Relaxed structures: ScTaB2

Films of ScTaB2 with (100) faces were cut to different thicknesses. Each has the bulk's composition, and bare surfaces. Indices refer to the conventional cell of the ordered crystal (Pmn21). The in-plane lattice was held at the bulk's, and all atoms relaxed.

The (100) surface of ScTaB2 (Pmn21), 4.7 Å film, relaxed in PBEsol (GPAW):
12
Lattice="6.4234 0 0 0 4.702 0 0 0 16.1334" pbc="T T F"
Sc 0.512 1.889 6.313
Ta 3.667 0.388 6.584
B 4.474 2.704 6.61
B 1.54 4.412 6.606
B 1.837 0.604 8.067
B 4.919 1.793 8.067
Ta 2.725 2.931 8.067
Sc 6.004 4.098 8.067
Ta 3.667 0.388 9.549
B 4.474 2.704 9.524
B 1.54 4.412 9.528
Sc 0.512 1.889 9.82

The (100) surface of ScTaB2 (Pmn21), 6.3 Å film, relaxed in PBEsol (GPAW):
16
Lattice="6.4234 0 0 0 4.702 0 0 0 17.7001" pbc="T T F"
Sc 0.537 1.872 6.306
Ta 3.637 0.417 6.553
B 4.459 2.714 6.56
B 1.528 4.371 6.625
B 4.914 1.864 8.041
Sc 5.979 4.111 8.004
B 1.86 0.543 8.082
Ta 2.747 2.915 8.083
Ta 3.676 0.564 9.617
B 4.564 2.894 9.618
Sc 0.445 1.76 9.696
B 1.509 4.215 9.659
B 1.965 0.363 11.14
B 4.895 2.02 11.076
Ta 2.787 2.768 11.147
Sc 5.886 4.223 11.394

The (100) surface of ScTaB2 (Pmn21), 7.8 Å film, relaxed in PBEsol (GPAW):
20
Lattice="6.4234 0 0 0 4.702 0 0 0 19.2667" pbc="T T F"
Sc 0.54 1.881 6.291
Ta 3.641 0.41 6.558
B 4.463 2.686 6.57
B 1.529 4.385 6.614
Sc 5.974 4.109 7.983
B 1.859 0.561 8.079
B 4.917 1.84 8.06
Ta 2.764 2.931 8.052
Ta 3.672 0.53 9.633
Sc 0.458 1.794 9.633
B 4.552 2.789 9.633
B 1.511 4.302 9.633
B 1.859 0.561 11.188
B 4.917 1.84 11.206
Ta 2.764 2.931 11.214
Sc 5.974 4.109 11.283
Ta 3.641 0.41 12.709
B 4.463 2.686 12.696
B 1.529 4.385 12.652
Sc 0.54 1.881 12.975

The (100) surface of ScTaB2 (Pmn21), 9.4 Å film, relaxed in PBEsol (GPAW):
24
Lattice="6.4234 0 0 0 4.702 0 0 0 20.8334" pbc="T T F"
Sc 0.541 1.88 6.283
Ta 3.643 0.41 6.569
B 4.462 2.698 6.563
B 1.527 4.386 6.616
Sc 5.971 4.11 7.988
B 1.861 0.545 8.086
B 4.91 1.847 8.054
Ta 2.765 2.924 8.065
Ta 3.657 0.552 9.61
Sc 0.458 1.786 9.621
B 4.567 2.804 9.624
B 1.502 4.271 9.642
B 1.856 0.453 11.21
B 4.921 1.92 11.192
Ta 2.766 2.903 11.223
Sc 5.966 4.137 11.212
B 4.562 2.896 12.747
Ta 3.659 0.573 12.769
Sc 0.452 1.759 12.846
B 1.513 4.198 12.779
B 4.896 2.035 14.217
B 1.962 0.347 14.271
Ta 2.781 2.761 14.264
Sc 5.883 4.231 14.55
